Relaxed structures: ZrSnS2Se2

Sheets with different numbers of (100) layers were taken from layered ZrSnS2Se2, stacked as in the bulk. Indices refer to the conventional cell of the ordered crystal (Pm). Each sheet stands free in vacuum, and its atoms and in-plane lattice relaxed.

ZrSnS2Se2 (Pm), relaxed in PBE+D3(BJ) (GPAW):
{"group": "Pm", "cell": {"a": 5.913, "b": 3.696, "c": 6.538, "beta": 92.06}, "sites": [["S", "1a", 0.2475, 0, 0.6835], ["S", "1b", 0.747, 0.5, 0.8342], ["Se", "1a", 0.7336, 0, 0.3364], ["Se", "1b", 0.2723, 0.5, 0.162], ["Sn", "1b", 0.0195, 0.5, 0.4941], ["Zr", "1a", 0.9801, 0, 0.9897]]}

A sheet of ZrSnS2Se2 (Pm), 1 layer, relaxed in PBE+D3(BJ) (GPAW):
6
Lattice="3.6886 0 0 0 6.5348 0 0 0 16.1878" pbc="T T F"
Se 0 4.304 6.474
S 1.844 1.036 6.598
Zr 0 0.054 7.985
Sn 1.844 3.303 8.159
S 0 2.136 9.538
Se 1.844 5.504 9.704

A sheet of ZrSnS2Se2 (Pm), 2 layers, relaxed in PBE+D3(BJ) (GPAW):
12
Lattice="3.687 0 0 0 6.5374 0 0 0 22.1106" pbc="T T F"
Se 0 4.337 6.451
S 1.843 1.053 6.579
Zr 0 0.079 7.987
Sn 1.843 3.306 8.112
S 0 2.165 9.515
Se 1.843 5.519 9.671
Se 0 4.469 12.446
S 1.843 1.225 12.513
Zr 0 0.253 13.88
Sn 1.843 3.521 14.161
S 0 2.299 15.489
Se 1.843 5.733 15.649

A sheet of ZrSnS2Se2 (Pm), 3 layers, relaxed in PBE+D3(BJ) (GPAW):
18
Lattice="3.6941 0 0 0 6.5311 0 0 0 28.0335" pbc="T T F"
Se 0 4.349 6.441
S 1.847 1.058 6.577
Zr 0 0.093 7.993
Sn 1.847 3.311 8.09
S 0 2.184 9.505
Se 1.847 5.52 9.663
Se 0 4.464 12.43
S 1.847 1.224 12.493
Zr 0 0.263 13.866
Sn 1.847 3.524 14.133
S 0 2.321 15.463
Se 1.847 5.748 15.612
Se 0 4.668 18.374
S 1.847 1.432 18.45
Zr 0 0.456 19.811
Sn 1.847 3.73 20.091
S 0 2.513 21.415
Se 1.847 5.942 21.58
